Computed properties of KRbSn2I6 (P4/mmm)

This crystal was modelled from CsRbSn2Br6 (P4/mmm; itself made from CsSnI3 by substitution) by replacing Br by I, then replacing Cs by K.

Method
GPAW relaxed the cell in PBE, with GPAW's PBE PAW data sets, plane waves to 550 eV, Gaussian smearing of 0.02 eV. That geometry also served for the hybrid HSE06 (VASP). A copy was also relaxed with the machine-learned potential PET-OMat-S.

Computing times, on virtual CPUs of a shared server
Method | k-points | One run
PBE (GPAW) | 4×4×2 | 3.7 min on 2 CPUs
r2SCAN (VASP) | 4×4×2 | not given
HSE06 (VASP) | 2×2×1 | not given
PET-OMat-S | n/a | 2 s on 1 CPU
One run is the wall time to compute the 10-atom cell from scratch, at fixed geometry with those k-points, plus any analysis of its bands, orbitals and charges, which differs between methods.

A machine-learned potential finds that this structure, once disturbed, distorts and gains at least 55 meV per atom. Spin-orbit coupling is left out of the properties listed below, though the crystal holds I. The formation energy's elemental references include the I2 molecule.

Structure
{"space_group": "P4/mmm (No. 123)", "abc_angstrom": [6.27, 6.27, 12.541], "angles": [90, 90, 90], "sites": [["I", "1a", 0, 0, 0], ["I", "4i", 0, 0.5, 0.2467], ["I", "1b", 0, 0, 0.5], ["Rb", "1d", 0.5, 0.5, 0.5], ["Sn", "2g", 0, 0, 0.2494], ["K", "1c", 0.5, 0.5, 0]]}

Properties
Method | Band gap (eV) | Formation energy (eV/atom) | Volume per atom (Å³) | Harmonic-mean electron mass (m_e)
PBE | 0.43 | −0.987 | 49.31 | 0.092
HSE06 | 0.96 | n/a | n/a | n/a
PET-OMat-S | n/a | −0.988 | 49.25 | n/a

In PBE the gap is direct; the valence edge is mainly I p and Sn s; the conduction edge is mainly Sn p. Local-orbital PBE+D3(BJ) in the program CP2K disagrees on the band gap, giving 0.07 eV. PBEsol in the program VASP disagrees on the band gap, giving 0.11 eV.

Stability
At 0 K, local-orbital PBE+D3(BJ) in the program CP2K finds it unstable, with imaginary vibration at the zone centre (down to 58i cm⁻¹).